Relaxed structures: UPbO4

In UPbO4, one Pb atom in 4 was replaced by Li, Ca or Ga. All runs used one cell of 24 atoms, in which the atoms and the lattice relaxed.

UPbO4 (Pbcm), relaxed in PBEsol:
{"group": "Pbcm", "cell": {"a": 5.556, "b": 7.936, "c": 8.189}, "sites": [["O", "4c", 0.1583, 0.75, 0], ["O", "4d", 0.1333, 0.0381, 0.25], ["O", "8e", 0.2993, 0.0867, 0.5786], ["Pb", "4d", 0.4983, 0.2029, 0.25], ["U", "4a", 0, 0, 0]]}

UPbO4 (Pbcm), relaxed in r2SCAN:
{"group": "Pbcm", "cell": {"a": 5.585, "b": 7.981, "c": 8.248}, "sites": [["O", "4c", 0.1576, 0.75, 0], ["O", "4d", 0.1358, 0.0395, 0.25], ["O", "8e", 0.2963, 0.0863, 0.5782], ["Pb", "4d", 0.495, 0.205, 0.25], ["U", "4a", 0, 0, 0]]}

UPbO4 (Pbcm), relaxed in HISS:
{"group": "Pbcm", "cell": {"a": 5.513, "b": 7.978, "c": 8.24}, "sites": [["O", "4c", 0.1611, 0.75, 0], ["O", "4d", 0.1431, 0.0419, 0.25], ["O", "8e", 0.2887, 0.0837, 0.5788], ["Pb", "4d", 0.4996, 0.2052, 0.25], ["U", "4a", 0, 0, 0]]}

Li substituting for Pb in UPbO4 (Pbcm), 1 in 4, relaxed in PBEsol:
24
Lattice="5.475 -0.0148 0 -0.0208 7.8879 0 0 0 8.1729" pbc="T T T"
U 0.028 0.003 0.014
U 0.02 3.932 -0.001
O 0.962 5.906 0.106
O 3.846 7.167 0.643
O 1.617 3.188 0.66
O 0.669 0.421 2.043
Li 1.968 1.871 2.043
O 4.758 4.218 2.043
Pb 2.731 5.554 2.043
O 1.617 3.188 3.427
O 3.846 7.167 3.444
O 0.962 5.906 3.981
U 0.028 0.003 4.073
U 0.02 3.932 4.087
O 4.625 1.954 4.307
O 1.68 0.625 4.767
O 3.854 4.626 4.751
Pb 2.823 2.306 6.13
O 0.808 3.748 6.13
Pb 2.712 6.259 6.13
O 4.79 7.441 6.13
O 1.68 0.625 7.493
O 3.854 4.626 7.508
O 4.625 1.954 7.953

Li substituting for Pb in UPbO4 (Pbcm), 1 in 4, relaxed in r2SCAN:
24
Lattice="5.4758 -0.0016 0 -0.0016 7.9473 0 0 0 8.2298" pbc="T T T"
U 0.025 0.005 0.018
U 0.032 3.958 0.002
O 0.984 5.949 0.098
O 1.614 3.209 0.666
O 3.875 7.242 0.654
O 0.696 0.419 2.057
Li 1.982 1.888 2.057
O 4.762 4.291 2.057
Pb 2.744 5.635 2.057
O 1.614 3.209 3.449
O 3.875 7.242 3.46
O 0.984 5.949 4.017
U 0.025 0.005 4.097
U 0.032 3.958 4.113
O 4.621 1.984 4.319
O 1.661 0.63 4.802
O 3.884 4.675 4.783
Pb 2.826 2.301 6.172
O 0.829 3.752 6.172
Pb 2.732 6.296 6.172
O 4.777 7.517 6.172
O 1.661 0.63 7.543
O 3.884 4.675 7.562
O 4.621 1.984 8.026

Ca substituting for Pb in UPbO4 (Pbcm), 1 in 4, relaxed in PBEsol:
24
Lattice="5.4724 0.1028 0 0.146 7.8956 0 0 0 8.1237" pbc="T T T"
U 5.464 0.117 0.028
U 0.094 3.915 0.023
O 4.588 2.052 0.329
O 1.74 3.235 0.656
O 3.929 7.356 0.691
O 0.891 0.126 2.031
Ca 2.812 1.565 2.031
O 4.934 4.549 2.031
Pb 2.799 5.696 2.031
O 1.74 3.235 3.406
O 3.929 7.356 3.371
O 4.588 2.052 3.733
U 5.464 0.117 4.034
U 0.094 3.915 4.039
O 0.981 5.933 4.233
O 1.638 0.734 4.704
O 3.914 4.694 4.668
Pb 2.807 2.305 6.093
O 0.717 3.454 6.093
Pb 2.815 6.394 6.093
O 4.803 7.925 6.093
O 1.638 0.734 7.482
O 3.914 4.694 7.518
O 0.981 5.933 7.953

Ca substituting for Pb in UPbO4 (Pbcm), 1 in 4, relaxed in r2SCAN:
24
Lattice="5.4918 0.0968 0 0.1368 7.9502 0 0 0 8.1782" pbc="T T T"
U 5.484 0.111 0.028
U 0.088 3.944 0.025
O 4.599 2.056 0.329
O 1.723 3.262 0.654
O 3.948 7.402 0.694
O 0.9 0.138 2.045
Ca 2.826 1.587 2.045
O 4.931 4.576 2.045
Pb 2.815 5.747 2.045
O 1.723 3.262 3.435
O 3.948 7.402 3.395
O 4.599 2.056 3.76
U 5.484 0.111 4.061
U 0.088 3.944 4.064
O 0.979 5.978 4.254
O 1.632 0.735 4.734
O 3.938 4.719 4.695
Pb 2.793 2.306 6.134
O 0.731 3.477 6.134
Pb 2.821 6.419 6.134
O 4.805 7.95 6.134
O 1.632 0.735 7.533
O 3.938 4.719 7.573
O 0.979 5.978 8.013

Ca substituting for Pb in UPbO4 (Pbcm), 1 in 4, relaxed in HISS:
24
Lattice="5.4217 0.0838 0 0.1159 7.966 0 0 0 8.1697" pbc="T T T"
U 5.417 0.099 0.027
U 0.071 3.954 0.026
O 4.517 2.044 0.305
O 1.649 3.291 0.656
O 3.931 7.405 0.69
O 0.918 0.164 2.042
Ca 2.814 1.632 2.042
O 4.804 4.559 2.042
Pb 2.729 5.779 2.042
O 1.649 3.291 3.429
O 3.931 7.405 3.395
O 4.517 2.044 3.78
U 5.417 0.099 4.058
U 0.071 3.954 4.059
O 0.98 5.994 4.23
O 1.575 0.715 4.733
O 3.916 4.69 4.699
Pb 2.76 2.3 6.127
O 0.762 3.486 6.127
Pb 2.729 6.413 6.127
O 4.707 7.914 6.127
O 1.575 0.715 7.521
O 3.916 4.69 7.556
O 0.98 5.994 8.025

Ga substituting for Pb in UPbO4 (Pbcm), 1 in 4, spin-polarized, relaxed in PBEsol:
24
Lattice="5.5816 -0.0095 0 -0.0133 7.9269 0 0 0 8.25" pbc="T T T"
O 0.868 5.903 0.182
O 1.843 3.128 0.62
O 3.949 7.278 0.665
O 0.808 0.53 2.063
Ga 1.694 2.079 2.063
O 4.984 4.049 2.063
Pb 2.909 5.51 2.063
O 1.843 3.128 3.505
O 3.949 7.278 3.46
O 0.868 5.903 3.943
U 0.016 3.971 4.165
U 5.561 7.895 4.175
O 4.814 2.008 4.406
O 3.871 4.688 4.741
O 1.634 0.572 4.835
Pb 2.872 2.349 6.188
O 0.837 3.888 6.188
Pb 2.774 6.187 6.188
O 4.815 7.457 6.188
O 1.634 0.572 7.54
O 3.871 4.688 7.634
O 4.814 2.008 7.969
U 0.016 3.971 8.21
U 5.561 7.895 8.2

Ga substituting for Pb in UPbO4 (Pbcm), 1 in 4, spin-polarized, relaxed in r2SCAN:
24
Lattice="5.611 -0.0006 0 -0.0007 7.9666 0 0 0 8.2992" pbc="T T T"
O 0.876 5.927 0.177
O 1.846 3.134 0.638
O 4 7.338 0.67
O 0.851 0.539 2.075
Ga 1.74 2.079 2.075
O 4.993 4.11 2.075
Pb 2.932 5.546 2.075
O 1.846 3.134 3.511
O 4 7.338 3.48
O 0.876 5.927 3.973
U 0.019 3.99 4.186
U 5.605 7.946 4.196
O 4.839 2.031 4.406
O 3.904 4.721 4.771
O 1.62 0.574 4.861
Pb 2.873 2.365 6.224
O 0.845 3.873 6.224
Pb 2.827 6.214 6.224
O 4.842 7.508 6.224
O 1.62 0.574 7.587
O 3.904 4.721 7.678
O 4.839 2.031 8.043
U 0.019 3.99 8.263
U 5.605 7.946 8.252
